InBi2Te4 (R-3m)

The starting structure is a calculated one from the Alexandria database (agm002155131).

How was it computed?
Our DFT code relaxed the cell in r2SCAN+D3(BJ), with our DFT code's soft PAW datasets, plane waves to 500 eV, Gaussian smearing of 0.1 eV. A copy was also relaxed with rVV10 (our DFT code).

Computing times, on virtual CPUs of a shared AMD EPYC server
Method | k-points | One run
r2SCAN+D3(BJ) (our DFT code) | 10×10×10 | 2.8 min on 1 CPU
r2SCAN+D3(BJ) (VASP) | 10×10×10 | not given
rVV10 (our DFT code) | 10×10×10 | 2.1 min on 1 CPU
SCAN+rVV10 (VASP) | 10×10×10 | not given
r2SCAN+D4 (our DFT code) | 10×10×10 | 93 s on 1 CPU
HSE06+D3(BJ) (our DFT code) | 10×10×10 | 91 s on 16 CPUs
HISS (our DFT code) | 10×10×10 | 86 s on 16 CPUs
One run is the wall time to compute the 7-atom cell from scratch, at fixed geometry with those k-points, plus any analysis of its bands, orbitals and charges, which differs between methods.

The density of states is a broadened average over interpolated bands, and can be 20% or more from the value at the Fermi level itself.

Where are the atoms?
data_InBi2Te4
_symmetry_space_group_name_H-M 'R-3m'
_symmetry_Int_Tables_number 166
_cell_length_a 4.374
_cell_length_b 4.374
_cell_length_c 42.063
_cell_angle_alpha 90
_cell_angle_beta 90
_cell_angle_gamma 120
loop_
_atom_site_label
_atom_site_fract_x
_atom_site_fract_y
_atom_site_fract_z
In1 0 0 0
Te1 0 0 0.1327
Te2 0 0 0.291
Bi1 0 0 0.425

What does the calculation predict?
Method | Formation energy (eV/atom) | Volume per atom (Å³) | Density of states at E_F (states/eV per atom) | Highest phonon at Γ (cm⁻¹)
r2SCAN+D3(BJ) | −0.282 | 33.18 | 0.46 | n/a
rVV10 | −0.228 | 34.80 | 0.52 | 127

It has no band gap in r2SCAN+D3(BJ), and the states at the Fermi level are mainly Te p and In s. It has none in HSE06+D3(BJ) or HISS either.

What is known of its stability?
At 0 K, rVV10 finds no imaginary vibration at the zone centre.